Relaxed structures: Co3Cu3Sn2

In Co3Cu3Sn2, every Co atom was replaced by Ni or Pd. Each began in the structure of Co3Cu3Sn2, and the atoms and the lattice relaxed within its symmetry.

Pd3Cu3Sn2 (R3m), held on the lattice of Co3Cu3Sn2, relaxed in PBEsol:
{"group": "R3m", "cell": {"a": 4.173, "c": 20.767}, "sites": [["Cu", "3a", 0, 0, 0.1286], ["Cu", "3a", 0, 0, 0.2478], ["Cu", "3a", 0, 0, 0.6216], ["Pd", "3a", 0, 0, 0.3682], ["Pd", "3a", 0, 0, 0.7529], ["Pd", "3a", 0, 0, 0.8811], ["Sn", "3a", 0, 0, 0.003], ["Sn", "3a", 0, 0, 0.4967]]}
